Crystal record: Ca2MnNiO5 (Ima2)

The starting structure is that of Ca2MnAlO5 (Ima2), with Al replaced by Ni.

Method
VASP relaxed the atoms and the lattice in PBE+U, with PBE PAW potentials (O, Ca_pv, Mn_pv, Ni_pv), a 520 eV cutoff, Gaussian smearing of 0.05 eV, U = 3.9 eV on Mn d, U = 6.2 eV on Ni d and 4×4×4 k-points along the computed cell's own vectors. r2SCAN was run once at that geometry, with no U, from the same starting spins. The spins are collinear and spin–orbit coupling is left out, so no moment has an orbital part. An atom's moment is the part within a sphere round it, so the atoms' moments needn't add up to the cell's. In a test, such moments on V to Ni lay typically 0.2 to 0.4 μB from measured ordered moments. In a test, a search of spin orders like the one below ended with antiparallel spins for three in four known antiferromagnets, and with parallel ones for seven in eight ferromagnets.

Computing times, on virtual CPUs of a shared Intel Xeon server
Method | k-points | Work | Runs | Total CPU time
PBE+U (VASP) | 4×4×4 | 1 cell of 18 atoms, relaxed | 14 | 5.9 h
r2SCAN (VASP) | 4×4×4 | 1 cell of 18 atoms, fixed geometry | 1 | 45 min
A total includes any relaxation, mostly from another method's geometry, and further runs for band edges, spin states, other properties or references, whose cells and meshes can differ.

In a metal, r2SCAN tends to overstate moments. The PBE+U formation energy is against the pure elements, each relaxed by the same method but with no U on Mn or Ni. It includes the fitted corrections of Wang et al. (2021) that the Materials Project uses: −0.687 eV for each O, −1.668 eV for each Mn and −2.541 eV for each Ni. In a test on known compounds, such values lay typically 0.05 eV per atom from measured enthalpies, and over 0.18 in one case of ten. It doesn't show whether the crystal is stable against other compounds.

Structure
The crystal is orthorhombic (Ima2). Its 18-atom cell in extended XYZ format, in Å:
18
Lattice="0 0 5.3203 0 5.5086 0 -7.4872 2.7543 2.6601" pbc="T T T"
O -3.744 3.306 2.172
O -3.744 4.957 4.833
O -1.917 5.845 2.523
O -5.57 2.418 5.183
O -1.917 2.418 5.183
O -5.57 5.845 2.523
O -7.221 4.155 3.94
O -0.266 4.108 1.28
O -0.266 4.155 3.94
O -7.221 4.108 6.601
Ca -1.68 5.611 5.306
Ca -5.807 5.611 5.306
Ca -5.807 2.652 2.646
Ca -1.68 2.652 2.646
Mn 0 0 2.601
Mn 0 2.754 5.261
Ni -3.744 3.122 5.525
Ni -3.744 5.14 2.865

Spin moments in μB, in the same order of atoms:
PBE+U: −0.10 −0.10 −0.07 −0.07 −0.07 −0.07 −0.05 −0.05 −0.05 −0.05 0.00 0.00 0.00 0.00 3.14 3.14 −1.78 −1.78
r2SCAN: −0.20 −0.20 −0.07 −0.07 −0.07 −0.07 0.01 0.01 0.01 0.01 0.01 0.01 0.01 0.01 2.98 2.98 −1.66 −1.66

Results
Net spin moment of the 18-atom cell: PBE+U gives 2.03 μB, r2SCAN gives 1.99 μB
Formation energy: PBE+U gives −2.362 eV/atom
Volume: PBE+U gives 12.19 Å³ per atom

In PBE+U the state given has antiparallel spins that don't cancel, and no gap or one of under 0.1 eV. Its spins started with sizes of 5 μB on Mn and 3 μB on Ni. The crystal was first relaxed from a start with parallel spins, and two other patterns of signs were then tried at that geometry. The lower lay 20 meV per atom of Mn or Ni below the first state, so it was relaxed in its turn and is the one given. The first had parallel spins, with a net moment of 10.00 μB for this cell. An order that wasn't tried may lie lower. The relaxation kept the symmetry of the atoms and their starting spins. Any distortions of under 0.02 Å were then averaged out.